Relaxed structures: Sr2CaCu2

One point defect at a time was put into Sr2CaCu2: Ca vacancy; Sr-on-Ca antisite; Ar interstitial. The perfect cell has 30 atoms. Its lattice was held, and the atoms relaxed.

Sr2CaCu2 (P4/mbm), relaxed in r2SCAN:
{"group": "P4/mbm", "cell": {"a": 8.117, "c": 4.556}, "sites": [["Ca", "2b", 0, 0, 0.5], ["Cu", "4h", 0.1072, 0.3928, 0.5], ["Sr", "4g", 0.1717, 0.6717, 0]]}

Sr2CaCu2 (P4/mbm), relaxed in PBEsol:
{"group": "P4/mbm", "cell": {"a": 7.969, "c": 4.489}, "sites": [["Ca", "2b", 0, 0, 0.5], ["Cu", "4h", 0.1099, 0.3901, 0.5], ["Sr", "4g", 0.1711, 0.6711, 0]]}

A neutral Ca vacancy in Sr2CaCu2 (P4/mbm), 30-atom cell, relaxed in r2SCAN:
{"group": "P4/m", "cell": {"a": 8.117, "c": 13.668}, "sites": [["Ca", "1c", 0.5, 0.5, 0], ["Ca", "2g", 0, 0, 0.3441], ["Ca", "2h", 0.5, 0.5, 0.3215], ["Cu", "4j", 0.1224, 0.414, 0], ["Cu", "8l", 0.1066, 0.3919, 0.3283], ["Sr", "4k", 0.1764, 0.6642, 0.5], ["Sr", "8l", 0.1637, 0.6852, 0.1588]]}

A neutral Ca vacancy in Sr2CaCu2 (P4/mbm), 30-atom cell, relaxed in PBEsol:
{"group": "P4/m", "cell": {"a": 7.969, "c": 13.467}, "sites": [["Ca", "1c", 0.5, 0.5, 0], ["Ca", "2g", 0, 0, 0.3434], ["Ca", "2h", 0.5, 0.5, 0.3216], ["Cu", "4j", 0.1241, 0.4109, 0], ["Cu", "8l", 0.1091, 0.3896, 0.3285], ["Sr", "4k", 0.1761, 0.6643, 0.5], ["Sr", "8l", 0.1634, 0.6846, 0.1589]]}

A neutral Sr-on-Ca antisite in Sr2CaCu2 (P4/mbm), 30-atom cell, relaxed in r2SCAN:
{"group": "P4/m", "cell": {"a": 8.117, "c": 13.668}, "sites": [["Ca", "1c", 0.5, 0.5, 0], ["Ca", "2g", 0, 0, 0.3333], ["Ca", "2h", 0.5, 0.5, 0.3359], ["Cu", "4j", 0.1105, 0.3978, 0], ["Cu", "8l", 0.1076, 0.3923, 0.3342], ["Sr", "1a", 0, 0, 0], ["Sr", "4k", 0.1711, 0.6719, 0.5], ["Sr", "8l", 0.1733, 0.6687, 0.1689]]}

A neutral Sr-on-Ca antisite in Sr2CaCu2 (P4/mbm), 30-atom cell, relaxed in PBEsol:
{"group": "P4/m", "cell": {"a": 7.969, "c": 13.467}, "sites": [["Ca", "1c", 0.5, 0.5, 0], ["Ca", "2g", 0, 0, 0.3333], ["Ca", "2h", 0.5, 0.5, 0.3358], ["Cu", "4j", 0.1131, 0.3952, 0], ["Cu", "8l", 0.1101, 0.3897, 0.3342], ["Sr", "1a", 0, 0, 0], ["Sr", "4k", 0.1705, 0.6714, 0.5], ["Sr", "8l", 0.1726, 0.6684, 0.1688]]}

A neutral Ar interstitial in Sr2CaCu2 (P4/mbm), 30-atom cell, relaxed in r2SCAN:
31
Lattice="8.117 0 0 0 8.117 0 0 0 13.668" pbc="T T T"
Sr 2.641 1.263 0
Sr 6.891 2.622 0
Ar 4.088 4.069 0
Sr 1.281 5.513 0
Sr 5.532 6.873 0
Ca 0.028 0.009 2.33
Cu 4.931 0.916 2.302
Cu 0.935 3.223 2.302
Cu 7.237 4.912 2.302
Cu 3.242 7.219 2.302
Ca 4.085 4.067 2.746
Sr 2.671 1.348 4.605
Sr 6.805 2.652 4.605
Sr 1.367 5.481 4.605
Sr 5.501 6.786 4.605
Ca 0.027 0.008 6.834
Cu 4.967 0.89 6.834
Cu 0.909 3.186 6.834
Ca 4.086 4.067 6.834
Cu 7.263 4.948 6.834
Cu 3.205 7.244 6.834
Sr 2.671 1.348 9.063
Sr 6.805 2.652 9.063
Sr 1.367 5.481 9.063
Sr 5.501 6.786 9.063
Ca 4.085 4.067 10.922
Ca 0.028 0.009 11.338
Cu 4.931 0.916 11.366
Cu 0.935 3.223 11.366
Cu 7.237 4.912 11.366
Cu 3.242 7.219 11.366

A neutral Ar interstitial in Sr2CaCu2 (P4/mbm), 30-atom cell, relaxed in PBEsol:
31
Lattice="7.969 0 0 0 7.969 0 0 0 13.4672" pbc="T T T"
Sr 2.594 1.231 0
Sr 6.775 2.575 0
Ar 4.015 3.995 0
Sr 1.249 5.411 0
Sr 5.429 6.757 0
Ca 0.027 0.008 2.307
Cu 4.863 0.921 2.272
Cu 0.939 3.142 2.272
Cu 7.084 4.844 2.272
Cu 3.161 7.066 2.272
Ca 4.011 3.992 2.714
Sr 2.627 1.315 4.542
Sr 6.689 2.608 4.542
Sr 1.334 5.377 4.542
Sr 5.396 6.67 4.541
Ca 0.027 0.008 6.734
Cu 4.894 0.899 6.734
Cu 0.918 3.11 6.734
Ca 4.011 3.993 6.734
Cu 7.105 4.875 6.734
Cu 3.129 7.086 6.734
Sr 2.627 1.315 8.925
Sr 6.689 2.608 8.926
Sr 1.334 5.377 8.925
Sr 5.396 6.67 8.926
Ca 4.011 3.992 10.753
Ca 0.027 0.008 11.161
Cu 4.863 0.921 11.195
Cu 0.939 3.142 11.195
Cu 7.084 4.844 11.195
Cu 3.161 7.066 11.195
